Relaxed structures: AlB2N3

In AlB2N3, a fraction x of the Al atoms was replaced by In. Every composition used one cell of 12 atoms with 2 of these sites, and the atoms and the lattice relaxed.

AlB2N3 (Cm), relaxed in PBE (VASP):
{"group": "Cm", "cell": {"a": 4.641, "b": 7.937, "c": 3.233, "beta": 113.27}, "sites": [["Al", "2a", 0.2328, 0.5, 0.1896], ["B", "4b", 0.1556, 0.1706, 0.9593], ["N", "2a", 0.4926, 0.5, 0.8472], ["N", "4b", 0.4804, 0.188, 0.0183]]}

AlInB4N6 (Cm), relaxed in PBE (VASP):
{"group": "Cm", "cell": {"a": 6.612, "b": 8.124, "c": 4.722, "beta": 107.87}, "sites": [["Al", "2a", 0.4017, 0, 0.1327], ["B", "4b", 0.0127, 0.3334, 0.6723], ["B", "4b", 0.0313, 0.1746, 0.1803], ["In", "2a", 0.3908, 0.5, 0.636], ["N", "2a", 0.0445, 0.5, 0.5577], ["N", "2a", 0.0936, 0, 0.098], ["N", "4b", 0.0015, 0.2015, 0.4664], ["N", "4b", 0.4932, 0.1879, 0.9702]]}

InB2N3 (Cm), relaxed in PBE (VASP):
{"group": "Cm", "cell": {"a": 4.808, "b": 8.255, "c": 3.576, "beta": 110.88}, "sites": [["B", "4b", 0.346, 0.3296, 0.0495], ["In", "2a", 0.2626, 0, 0.775], ["N", "2a", 0.4736, 0.5, 0.1356], ["N", "4b", 0.0372, 0.2979, 0.9992]]}
